Relaxed structures: InGa5As3Sb3

In InGa5As3Sb3, one Sb atom in 9 (site 2 of 3) was replaced by S, Ge or Se. All runs used one cell of 36 atoms, in which the atoms and the lattice relaxed.

S substituting for Sb (site 2 of 3) in InGa5As3Sb3 (P3m1), 1 in 9, relaxed in LDA (GPAW):
{"group": "P31m", "cell": {"a": 7.18, "c": 20.525}, "sites": [["As", "1a", 0, 0, 0.123], ["As", "1a", 0, 0, 0.798], ["As", "2b", "1/3", "2/3", 0.126], ["As", "2b", "1/3", "2/3", 0.7933], ["As", "3c", 0, 0.3274, 0.6215], ["Ga", "1a", 0, 0, 0.0032], ["Ga", "1a", 0, 0, 0.339], ["Ga", "2b", "1/3", "2/3", 0.0062], ["Ga", "2b", "1/3", "2/3", 0.3315], ["Ga", "3c", 0, 0.3176, 0.503], ["Ga", "3c", 0, 0.3303, 0.1602], ["Ga", "3c", 0, 0.3362, 0.831], ["In", "1a", 0, 0, 0.6722], ["In", "2b", "1/3", "2/3", 0.6661], ["S", "1a", 0, 0, 0.4607], ["Sb", "2b", "1/3", "2/3", 0.4582], ["Sb", "3c", 0, 0.3294, 0.2888], ["Sb", "3c", 0, 0.3355, 0.9591]]}

Ge substituting for Sb (site 2 of 3) in InGa5As3Sb3 (P3m1), 1 in 9, relaxed in LDA (GPAW):
{"group": "P31m", "cell": {"a": 7.158, "c": 20.628}, "sites": [["As", "1a", 0, 0, 0.1233], ["As", "1a", 0, 0, 0.7953], ["As", "2b", "1/3", "2/3", 0.1244], ["As", "2b", "1/3", "2/3", 0.794], ["As", "3c", 0, 0.3319, 0.6209], ["Ga", "1a", 0, 0, 0.0048], ["Ga", "1a", 0, 0, 0.3418], ["Ga", "2b", "1/3", "2/3", 0.0058], ["Ga", "2b", "1/3", "2/3", 0.3339], ["Ga", "3c", 0, 0.3133, 0.5026], ["Ga", "3c", 0, 0.3324, 0.161], ["Ga", "3c", 0, 0.3341, 0.831], ["Ge", "1a", 0, 0, 0.4589], ["In", "1a", 0, 0, 0.669], ["In", "2b", "1/3", "2/3", 0.6672], ["Sb", "2b", "1/3", "2/3", 0.4598], ["Sb", "3c", 0, 0.3283, 0.2882], ["Sb", "3c", 0, 0.3341, 0.9584]]}

Se substituting for Sb (site 2 of 3) in InGa5As3Sb3 (P3m1), 1 in 9, relaxed in LDA (GPAW):
{"group": "P31m", "cell": {"a": 7.197, "c": 20.582}, "sites": [["As", "1a", 0, 0, 0.1233], ["As", "1a", 0, 0, 0.7973], ["As", "2b", "1/3", "2/3", 0.1249], ["As", "2b", "1/3", "2/3", 0.7945], ["As", "3c", 0, 0.3297, 0.6229], ["Ga", "1a", 0, 0, 0.0037], ["Ga", "1a", 0, 0, 0.3338], ["Ga", "2b", "1/3", "2/3", 0.0054], ["Ga", "2b", "1/3", "2/3", 0.3316], ["Ga", "3c", 0, 0.3272, 0.5049], ["Ga", "3c", 0, 0.3318, 0.1593], ["Ga", "3c", 0, 0.3351, 0.8313], ["In", "1a", 0, 0, 0.6716], ["In", "2b", "1/3", "2/3", 0.6678], ["Sb", "2b", "1/3", "2/3", 0.4583], ["Sb", "3c", 0, 0.3324, 0.2876], ["Sb", "3c", 0, 0.3346, 0.9591], ["Se", "1a", 0, 0, 0.4598]]}
